Relaxed structures: Sc4O3S3

Hydrostatic pressure was applied to Sc4O3S3. The atoms and the lattice relaxed at each pressure.

Sc4O3S3 (P2/m), unstable to distortion according to a learned potential, relaxed in r2SCAN+D3(BJ):
{"group": "P2/m", "cell": {"a": 6.285, "b": 3.336, "c": 7.569, "beta": 102.59}, "sites": [["O", "1f", 0, 0.5, 0.5], ["O", "2n", 0.341, 0.5, 0.832], ["S", "1a", 0, 0, 0], ["S", "2m", 0.3664, 0, 0.3376], ["Sc", "2m", 0.2221, 0, 0.6487], ["Sc", "2n", 0.3041, 0.5, 0.0986]]}

Sc4O3S3 (P2/m), at 4 GPa, relaxed in r2SCAN:
{"group": "P2/m", "cell": {"a": 6.214, "b": 3.32, "c": 7.502, "beta": 101.97}, "sites": [["O", "1f", 0, 0.5, 0.5], ["O", "2n", 0.3408, 0.5, 0.8323], ["S", "1a", 0, 0, 0], ["S", "2m", 0.364, 0, 0.3398], ["Sc", "2m", 0.22, 0, 0.65], ["Sc", "2n", 0.3038, 0.5, 0.1007]]}

Sc4O3S3 (P2/m), at 4 GPa, relaxed in PBEsol:
{"group": "P2/m", "cell": {"a": 6.14, "b": 3.289, "c": 7.456, "beta": 102.19}, "sites": [["O", "1f", 0, 0.5, 0.5], ["O", "2n", 0.34, 0.5, 0.8319], ["S", "1a", 0, 0, 0], ["S", "2m", 0.3635, 0, 0.343], ["Sc", "2m", 0.218, 0, 0.6516], ["Sc", "2n", 0.3048, 0.5, 0.1014]]}

Sc4O3S3 (P2/m), at 4 GPa, relaxed in r2SCAN+D3(BJ):
{"group": "P2/m", "cell": {"a": 6.168, "b": 3.31, "c": 7.466, "beta": 101.64}, "sites": [["O", "1f", 0, 0.5, 0.5], ["O", "2n", 0.3406, 0.5, 0.8325], ["S", "1a", 0, 0, 0], ["S", "2m", 0.3625, 0, 0.3411], ["Sc", "2m", 0.2186, 0, 0.651], ["Sc", "2n", 0.3038, 0.5, 0.102]]}

Sc4O3S3 (P2/m), at 8 GPa, relaxed in r2SCAN:
{"group": "P2/m", "cell": {"a": 6.107, "b": 3.297, "c": 7.418, "beta": 101.19}, "sites": [["O", "1f", 0, 0.5, 0.5], ["O", "2n", 0.3402, 0.5, 0.8328], ["S", "1a", 0, 0, 0], ["S", "2m", 0.3608, 0, 0.3429], ["Sc", "2m", 0.2166, 0, 0.6525], ["Sc", "2n", 0.3036, 0.5, 0.1038]]}

Sc4O3S3 (P2/m), at 8 GPa, relaxed in PBEsol:
{"group": "P2/m", "cell": {"a": 6.027, "b": 3.267, "c": 7.372, "beta": 101.32}, "sites": [["O", "1f", 0, 0.5, 0.5], ["O", "2n", 0.3389, 0.5, 0.8327], ["S", "1a", 0, 0, 0], ["S", "2m", 0.3603, 0, 0.3462], ["Sc", "2m", 0.2138, 0, 0.6547], ["Sc", "2n", 0.3046, 0.5, 0.105]]}

Sc4O3S3 (P2/m), at 8 GPa, relaxed in r2SCAN+D3(BJ):
{"group": "P2/m", "cell": {"a": 6.062, "b": 3.287, "c": 7.386, "beta": 100.9}, "sites": [["O", "1f", 0, 0.5, 0.5], ["O", "2n", 0.3399, 0.5, 0.8331], ["S", "1a", 0, 0, 0], ["S", "2m", 0.3595, 0, 0.3441], ["Sc", "2m", 0.215, 0, 0.6536], ["Sc", "2n", 0.3036, 0.5, 0.1051]]}

Sc4O3S3 (P2/m), at 12 GPa, relaxed in r2SCAN:
{"group": "P2/m", "cell": {"a": 6.01, "b": 3.276, "c": 7.35, "beta": 100.55}, "sites": [["O", "1f", 0, 0.5, 0.5], ["O", "2n", 0.3394, 0.5, 0.8334], ["S", "1a", 0, 0, 0], ["S", "2m", 0.358, 0, 0.3455], ["Sc", "2m", 0.2131, 0, 0.6551], ["Sc", "2n", 0.3035, 0.5, 0.1067]]}

Sc4O3S3 (P2/m), at 12 GPa, relaxed in PBEsol:
{"group": "P2/m", "cell": {"a": 5.924, "b": 3.248, "c": 7.306, "beta": 100.64}, "sites": [["O", "1f", 0, 0.5, 0.5], ["O", "2n", 0.3377, 0.5, 0.8335], ["S", "1a", 0, 0, 0], ["S", "2m", 0.3574, 0, 0.3491], ["Sc", "2m", 0.2098, 0, 0.6577], ["Sc", "2n", 0.3044, 0.5, 0.1081]]}

Sc4O3S3 (P2/m), at 12 GPa, relaxed in r2SCAN+D3(BJ):
{"group": "P2/m", "cell": {"a": 5.966, "b": 3.266, "c": 7.323, "beta": 100.3}, "sites": [["O", "1f", 0, 0.5, 0.5], ["O", "2n", 0.3389, 0.5, 0.8337], ["S", "1a", 0, 0, 0], ["S", "2m", 0.3568, 0, 0.3467], ["Sc", "2m", 0.2114, 0, 0.6563], ["Sc", "2n", 0.3035, 0.5, 0.108]]}

Sc4O3S3 (P2/m), at 16 GPa, relaxed in r2SCAN (doubtful: the cell's symmetry or starting geometry may have kept it from a lower structure):
{"group": "P2/m", "cell": {"a": 5.994, "b": 3.237, "c": 7.163, "beta": 101.57}, "sites": [["O", "1f", 0, 0.5, 0.5], ["O", "2n", 0.3388, 0.5, 0.8332], ["S", "1a", 0, 0, 0], ["S", "2m", 0.3148, 0, 0.3712], ["Sc", "2m", 0.1554, 0, 0.6803], ["Sc", "2n", 0.3172, 0.5, 0.1237]]}

Sc4O3S3 (P2/m), at 16 GPa, relaxed in PBEsol:
{"group": "P2/m", "cell": {"a": 5.986, "b": 3.202, "c": 7.064, "beta": 102.47}, "sites": [["O", "1f", 0, 0.5, 0.5], ["O", "2n", 0.3388, 0.5, 0.8323], ["S", "1a", 0, 0, 0], ["S", "2m", 0.3188, 0, 0.3772], ["Sc", "2m", 0.1512, 0, 0.6836], ["Sc", "2n", 0.3186, 0.5, 0.1225]]}

Sc4O3S3 (P2/m), at 16 GPa, relaxed in r2SCAN+D3(BJ):
{"group": "P2/m", "cell": {"a": 5.965, "b": 3.226, "c": 7.14, "beta": 101.53}, "sites": [["O", "1f", 0, 0.5, 0.5], ["O", "2n", 0.3385, 0.5, 0.8332], ["S", "1a", 0, 0, 0], ["S", "2m", 0.3156, 0, 0.3717], ["Sc", "2m", 0.1553, 0, 0.6806], ["Sc", "2n", 0.3169, 0.5, 0.1237]]}
